Relaxed structures: NiSi

A uniaxial stress strained NiSi along [010]. Positive strain is tensile. The atoms and the rest of the lattice relaxed, so that the only stress is the imposed one.

NiSi (Pnma), -1% uniaxial strain along [010], relaxed in PBE (VASP):
{"group": "Pnma", "cell": {"a": 5.218, "b": 3.308, "c": 5.655}, "sites": [["Ni", "4c", 0.0077, 0.25, 0.8118], ["Si", "4c", 0.1795, 0.25, 0.4197]]}

NiSi (Pnma), -0.5% uniaxial strain along [010], relaxed in PBE (VASP):
{"group": "Pnma", "cell": {"a": 5.207, "b": 3.324, "c": 5.643}, "sites": [["Ni", "4c", 0.0078, 0.25, 0.8119], ["Si", "4c", 0.1794, 0.25, 0.4187]]}

NiSi (Pnma), +0.5% uniaxial strain along [010], relaxed in PBE (VASP):
{"group": "Pnma", "cell": {"a": 5.186, "b": 3.358, "c": 5.618}, "sites": [["Ni", "4c", 0.0082, 0.25, 0.812], ["Si", "4c", 0.1791, 0.25, 0.4168]]}

NiSi (Pnma), +1% uniaxial strain along [010], relaxed in PBE (VASP):
{"group": "Pnma", "cell": {"a": 5.176, "b": 3.374, "c": 5.606}, "sites": [["Ni", "4c", 0.0083, 0.25, 0.812], ["Si", "4c", 0.1789, 0.25, 0.4158]]}

NiSi (Pnma), +1% uniaxial strain along [010], other dimensions held, relaxed in PBE (VASP):
{"group": "Pnma", "cell": {"a": 5.197, "b": 3.374, "c": 5.631}, "sites": [["Ni", "4c", 0.0079, 0.25, 0.8116], ["Si", "4c", 0.1794, 0.25, 0.4166]]}
